Relaxed structures: CsLuC2O6

Hydrostatic pressure was applied to CsLuC2O6. The atoms and the lattice relaxed at each pressure.

CsLuC2O6 (C2/c), relaxed in MS2 (VASP):
{"group": "C2/c", "cell": {"a": 9.021, "b": 9.735, "c": 7.484, "beta": 113.23}, "sites": [["C", "8f", 0.2089, 0.3905, 0.7147], ["Cs", "4e", 0, 0.1046, 0.75], ["Lu", "4e", 0, 0.3414, 0.25], ["O", "8f", 0.0917, 0.3436, 0.5642], ["O", "8f", 0.1564, 0.1762, 0.2131], ["O", "8f", 0.1933, 0.4974, 0.2968]]}

CsLuC2O6 (C2/c), relaxed in PBE+D3(BJ) (CP2K):
{"group": "C2/c", "cell": {"a": 9.065, "b": 9.789, "c": 7.601, "beta": 113.82}, "sites": [["C", "8f", 0.2103, 0.3885, 0.7148], ["Cs", "4e", 0, 0.1061, 0.75], ["Lu", "4e", 0, 0.3477, 0.25], ["O", "8f", 0.0908, 0.3458, 0.5623], ["O", "8f", 0.1559, 0.18, 0.2147], ["O", "8f", 0.1972, 0.499, 0.8015]]}

CsLuC2O6 (C2/c), at 5 GPa, relaxed in PBEsol (VASP):
{"group": "C2/c", "cell": {"a": 8.796, "b": 8.941, "c": 6.873, "beta": 109.73}, "sites": [["C", "8f", 0.2186, 0.3715, 0.7425], ["Cs", "4e", 0, 0.0923, 0.75], ["Lu", "4e", 0, 0.4053, 0.25], ["O", "8f", 0.0777, 0.3741, 0.5946], ["O", "8f", 0.1728, 0.2242, 0.2493], ["O", "8f", 0.2387, 0.4732, 0.8817]]}

CsLuC2O6 (C2/c), at 5 GPa, relaxed in MS2 (VASP):
{"group": "C2/c", "cell": {"a": 8.806, "b": 8.963, "c": 6.928, "beta": 109.79}, "sites": [["C", "8f", 0.2178, 0.3704, 0.7401], ["Cs", "4e", 0, 0.0918, 0.75], ["Lu", "4e", 0, 0.406, 0.25], ["O", "8f", 0.0778, 0.3745, 0.5927], ["O", "8f", 0.174, 0.225, 0.2523], ["O", "8f", 0.2374, 0.4702, 0.8798]]}

CsLuC2O6 (C2/c), at 5 GPa, relaxed in PBE+D3(BJ) (CP2K):
{"group": "C2/c", "cell": {"a": 8.878, "b": 9.014, "c": 6.969, "beta": 110.08}, "sites": [["C", "8f", 0.2172, 0.3705, 0.7396], ["Cs", "4e", 0, 0.0911, 0.75], ["Lu", "4e", 0, 0.4058, 0.25], ["O", "8f", 0.0766, 0.3734, 0.5922], ["O", "8f", 0.1745, 0.2244, 0.2525], ["O", "8f", 0.2369, 0.4708, 0.8784]]}

CsLuC2O6 (C2/c), at 10 GPa, relaxed in PBEsol (VASP):
{"group": "C2/c", "cell": {"a": 8.718, "b": 8.824, "c": 6.608, "beta": 108.63}, "sites": [["C", "8f", 0.2183, 0.3714, 0.7501], ["Cs", "4e", 0, 0.0885, 0.75], ["Lu", "4e", 0, 0.4039, 0.25], ["O", "8f", 0.0778, 0.3703, 0.6002], ["O", "8f", 0.1717, 0.2248, 0.24], ["O", "8f", 0.2374, 0.4768, 0.8898]]}

CsLuC2O6 (C2/c), at 10 GPa, relaxed in MS2 (VASP):
{"group": "C2/c", "cell": {"a": 8.736, "b": 8.867, "c": 6.616, "beta": 108.4}, "sites": [["C", "8f", 0.2176, 0.3708, 0.7486], ["Cs", "4e", 0, 0.088, 0.75], ["Lu", "4e", 0, 0.4036, 0.25], ["O", "8f", 0.0779, 0.3702, 0.5997], ["O", "8f", 0.1728, 0.2246, 0.2421], ["O", "8f", 0.2358, 0.4752, 0.8882]]}

CsLuC2O6 (C2/c), at 10 GPa, relaxed in PBE+D3(BJ) (CP2K):
{"group": "C2/c", "cell": {"a": 8.799, "b": 8.872, "c": 6.705, "beta": 108.93}, "sites": [["C", "8f", 0.2169, 0.3696, 0.7467], ["Cs", "4e", 0, 0.0866, 0.75], ["Lu", "4e", 0, 0.4054, 0.25], ["O", "8f", 0.0766, 0.3696, 0.5976], ["O", "8f", 0.1736, 0.2257, 0.2452], ["O", "8f", 0.2357, 0.4732, 0.8869]]}

CsLuC2O6 (C2/c), at 20 GPa, relaxed in PBEsol (VASP):
{"group": "C2/c", "cell": {"a": 8.605, "b": 8.633, "c": 6.211, "beta": 106.61}, "sites": [["C", "8f", 0.2182, 0.3676, 0.7635], ["Cs", "4e", 0, 0.0795, 0.75], ["Lu", "4e", 0, 0.4045, 0.25], ["O", "8f", 0.0807, 0.3606, 0.6079], ["O", "8f", 0.1696, 0.2297, 0.2193], ["O", "8f", 0.2336, 0.4794, 0.9026]]}

CsLuC2O6 (C2/c), at 20 GPa, relaxed in MS2 (VASP):
{"group": "C2/c", "cell": {"a": 8.64, "b": 8.645, "c": 6.266, "beta": 106.94}, "sites": [["C", "8f", 0.2172, 0.3685, 0.7606], ["Cs", "4e", 0, 0.0803, 0.75], ["Lu", "4e", 0, 0.4028, 0.25], ["O", "8f", 0.0796, 0.3624, 0.6068], ["O", "8f", 0.1711, 0.228, 0.2249], ["O", "8f", 0.2329, 0.4785, 0.9006]]}

CsLuC2O6 (C2/c), at 20 GPa, relaxed in PBE+D3(BJ) (CP2K):
{"group": "C2/c", "cell": {"a": 8.674, "b": 8.673, "c": 6.309, "beta": 106.97}, "sites": [["C", "8f", 0.2168, 0.3665, 0.7592], ["Cs", "4e", 0, 0.0785, 0.75], ["Lu", "4e", 0, 0.4058, 0.25], ["O", "8f", 0.079, 0.3613, 0.6051], ["O", "8f", 0.1716, 0.2301, 0.2272], ["O", "8f", 0.2324, 0.4759, 0.9]]}
